Relaxed structures: InGaB2As4

Biaxial strain was applied to InGaB2As4 in the (001) plane. Positive strain is tensile. Indices refer to the conventional cell of the ordered crystal (P1). On the tetragonal axes of the simpler crystal in which Ga and In aren't told apart, (001) is of the type {110}. The atoms and the rest of the lattice relaxed, so that the only stress is the imposed one.

InGaB2As4 (P1), relaxed in PBEsol (VASP):
24
Lattice="-7.6308 -0.0057 -0.0013 -0.4491 7.618 0.0008 1.7947 1.9074 -7.8242" pbc="T T T"
Ga -2.245 5.723 -7.807
As -3.782 1.721 -6.583
As -0.261 2.119 -6.616
As -0.149 5.485 -6.58
As -4.312 5.928 -6.546
B -0.181 3.785 -5.253
In -4.025 3.812 -5.19
In -0.445 7.623 -5.236
B -4.294 7.651 -5.245
As -1.844 3.57 -3.93
As -6.165 3.968 -3.853
As -5.951 7.461 -3.856
As -2.618 7.872 -3.938
Ga -5.828 1.906 -2.623
B -2.009 1.912 -2.593
B -6.056 5.71 -2.552
In -2.236 5.721 -2.644
As -3.794 1.806 -1.317
As -0.232 2.018 -1.322
As -0.124 5.559 -1.254
As -4.35 5.863 -1.252
B -3.833 0.028 -0.033
B -7.823 3.779 -0.024
Ga -8.067 7.609 -0.028

InGaB2As4 (P1), -0.75% biaxial strain in the (001) plane, relaxed in r2SCAN (VASP):
24
Lattice="-7.5965 -0.0137 0 -0.4391 7.584 0.001 1.79 1.9008 -7.9129" pbc="T T T"
Ga -2.225 5.693 -7.895
As -3.77 1.713 -6.658
As -0.252 2.103 -6.69
As -0.146 5.465 -6.652
As -4.276 5.895 -6.619
In -4.007 3.79 -5.254
B -0.179 3.765 -5.31
B -4.262 7.615 -5.302
In -0.432 7.589 -5.295
As -1.841 3.558 -3.977
As -2.59 7.829 -3.981
As -6.125 3.936 -3.895
As -5.921 7.427 -3.897
In -2.221 5.693 -2.672
Ga -5.799 1.89 -2.648
B -1.996 1.903 -2.627
B -6.023 5.677 -2.576
As -3.779 1.797 -1.331
As -0.222 2.007 -1.338
As -0.124 5.542 -1.27
As -4.319 5.824 -1.265
B -3.817 0.019 -0.033
B -7.782 3.759 -0.022
Ga -8.024 7.571 -0.028

InGaB2As4 (P1), -0.75% biaxial strain in the (001) plane, relaxed in PBEsol (VASP):
24
Lattice="-7.5741 -0.0056 0.0005 -0.4458 7.561 0.0025 1.7832 1.8915 -7.8787" pbc="T T T"
Ga -2.225 5.678 -7.859
As -0.258 2.101 -6.659
As -3.752 1.708 -6.628
As -0.143 5.439 -6.628
As -4.277 5.883 -6.591
B -0.177 3.756 -5.288
B -4.261 7.592 -5.28
In -0.443 7.56 -5.272
In -3.998 3.782 -5.225
As -1.829 3.545 -3.959
As -2.6 7.81 -3.962
As -6.119 3.939 -3.874
As -5.906 7.403 -3.882
In -2.221 5.677 -2.657
Ga -5.783 1.889 -2.64
B -1.993 1.898 -2.612
B -6.01 5.668 -2.566
As -3.764 1.793 -1.326
As -0.23 2.002 -1.333
As -0.123 5.518 -1.262
As -4.319 5.82 -1.255
B -3.804 0.03 -0.031
B -7.763 3.75 -0.025
Ga -8.008 7.552 -0.023

InGaB2As4 (P1), +0.75% biaxial strain in the (001) plane, relaxed in r2SCAN (VASP):
24
Lattice="-7.7113 -0.0139 -0.0002 -0.4457 7.6986 0.0009 1.8169 1.9295 -7.8127" pbc="T T T"
Ga -2.265 5.778 -7.802
As -3.823 1.738 -6.568
As -0.256 2.136 -6.606
As -0.154 5.547 -6.572
As -4.34 5.983 -6.53
In -4.067 3.846 -5.184
B -0.187 3.824 -5.244
B -4.321 7.729 -5.228
In -0.439 7.703 -5.236
As -1.871 3.614 -3.923
As -6.222 3.996 -3.851
As -6.014 7.542 -3.854
As -2.62 7.943 -3.927
Ga -5.89 1.921 -2.618
B -2.024 1.931 -2.595
In -2.251 5.778 -2.633
B -6.116 5.764 -2.547
As -3.838 1.82 -1.318
As -0.224 2.039 -1.317
As -0.122 5.628 -1.252
As -4.387 5.912 -1.255
B -3.876 0.017 -0.033
B -7.899 3.819 -0.018
Ga -8.141 7.687 -0.023

InGaB2As4 (P1), +0.75% biaxial strain in the (001) plane, relaxed in PBEsol (VASP):
24
Lattice="-7.6885 -0.0057 0.0012 -0.4526 7.6753 0.0024 1.8108 1.9202 -7.769" pbc="T T T"
Ga -2.26 5.764 -7.75
As -0.261 2.136 -6.57
As -3.808 1.732 -6.533
As -0.149 5.528 -6.533
As -4.341 5.973 -6.495
In -4.056 3.84 -5.151
B -0.181 3.814 -5.216
B -4.319 7.708 -5.201
In -0.446 7.682 -5.199
As -1.856 3.592 -3.905
As -2.63 7.924 -3.903
As -6.211 3.997 -3.824
As -5.993 7.517 -3.827
Ga -5.873 1.919 -2.602
B -2.02 1.924 -2.574
In -2.258 5.755 -2.622
B -6.104 5.753 -2.533
As -3.821 1.818 -1.307
As -0.233 2.036 -1.31
As -0.127 5.603 -1.248
As -4.388 5.908 -1.239
B -3.863 0.029 -0.031
B -7.882 3.812 -0.02
Ga -8.127 7.667 -0.023

InGaB2As4 (P1), +1.5% biaxial strain in the (001) plane, relaxed in r2SCAN (VASP):
24
Lattice="-7.7687 -0.014 0.0001 -0.449 7.7559 0.0008 1.8306 1.944 -7.7611" pbc="T T T"
Ga -2.282 5.822 -7.747
As -0.257 2.152 -6.562
As -3.852 1.751 -6.525
As -0.154 5.593 -6.526
As -4.373 6.026 -6.487
B -0.186 3.853 -5.211
B -4.353 7.786 -5.196
In -0.441 7.764 -5.196
In -4.096 3.874 -5.15
As -1.884 3.641 -3.9
As -2.642 8 -3.902
As -6.266 4.024 -3.826
As -6.054 7.598 -3.827
Ga -5.933 1.935 -2.599
B -2.04 1.945 -2.583
In -2.27 5.82 -2.616
B -6.16 5.806 -2.53
As -3.866 1.835 -1.308
As -0.227 2.053 -1.31
As -0.124 5.67 -1.246
As -4.42 5.956 -1.245
B -3.905 0.018 -0.032
B -7.958 3.847 -0.018
Ga -8.202 7.743 -0.025

InGaB2As4 (P1), +1.5% biaxial strain in the (001) plane, relaxed in PBEsol (VASP):
24
Lattice="-7.7458 -0.0057 -0.0005 -0.4559 7.7324 0.0021 1.8226 1.9348 -7.7115" pbc="T T T"
Ga -2.278 5.807 -7.694
As -3.836 1.744 -6.486
As -0.266 2.15 -6.521
As -0.152 5.569 -6.484
As -4.375 6.018 -6.448
B -0.187 3.841 -5.177
In -0.45 7.739 -5.16
B -4.352 7.765 -5.164
In -4.087 3.867 -5.115
As -1.874 3.622 -3.874
As -2.651 7.985 -3.876
As -6.259 4.025 -3.799
As -6.038 7.574 -3.801
Ga -5.916 1.934 -2.584
B -2.037 1.94 -2.558
In -2.272 5.802 -2.603
B -6.148 5.795 -2.517
As -3.85 1.83 -1.298
As -0.236 2.052 -1.301
As -0.126 5.644 -1.238
As -4.42 5.95 -1.234
B -3.891 0.026 -0.032
B -7.941 3.841 -0.02
Ga -8.188 7.725 -0.025

InGaB2As4 (P1), +1.5% biaxial strain in the (001) plane, other dimensions held, relaxed in r2SCAN (VASP):
24
Lattice="-7.7687 -0.014 0.0002 -0.449 7.7559 0.0008 1.8308 1.944 -7.8624" pbc="T T T"
Ga -2.282 5.822 -7.851
As -3.852 1.752 -6.609
As -0.256 2.15 -6.646
As -0.156 5.595 -6.611
As -4.372 6.024 -6.573
B -0.188 3.853 -5.278
B -4.352 7.785 -5.264
In -0.44 7.764 -5.264
In -4.097 3.874 -5.219
As -1.887 3.643 -3.951
As -2.639 7.997 -3.953
As -6.265 4.023 -3.875
As -6.056 7.6 -3.877
Ga -5.934 1.935 -2.632
B -2.04 1.945 -2.619
B -6.16 5.807 -2.562
In -2.27 5.819 -2.647
As -3.867 1.835 -1.326
As -0.227 2.053 -1.327
As -0.125 5.672 -1.262
As -4.419 5.956 -1.261
B -3.904 0.017 -0.032
B -7.959 3.848 -0.018
Ga -8.202 7.744 -0.024

InGaB2As4 (P1), +1.5% biaxial strain in the (001) plane, other dimensions held, relaxed in PBEsol (VASP):
24
Lattice="-7.7458 -0.0057 -0.0008 -0.4559 7.7324 0.0011 1.8223 1.9357 -7.8221" pbc="T T T"
Ga -2.279 5.807 -7.808
As -3.838 1.745 -6.578
As -0.266 2.152 -6.614
As -0.154 5.571 -6.576
As -4.374 6.016 -6.542
B -0.19 3.842 -5.25
In -4.089 3.867 -5.19
In -0.448 7.741 -5.237
B -4.352 7.764 -5.239
As -1.878 3.627 -3.928
As -6.259 4.025 -3.855
As -6.04 7.574 -3.856
As -2.648 7.985 -3.935
Ga -5.916 1.934 -2.62
B -2.037 1.94 -2.598
B -6.148 5.794 -2.553
In -2.269 5.806 -2.638
As -3.85 1.829 -1.318
As -0.235 2.051 -1.32
As -0.125 5.645 -1.254
As -4.417 5.948 -1.255
B -3.892 0.024 -0.033
B -7.941 3.84 -0.02
Ga -8.187 7.726 -0.026
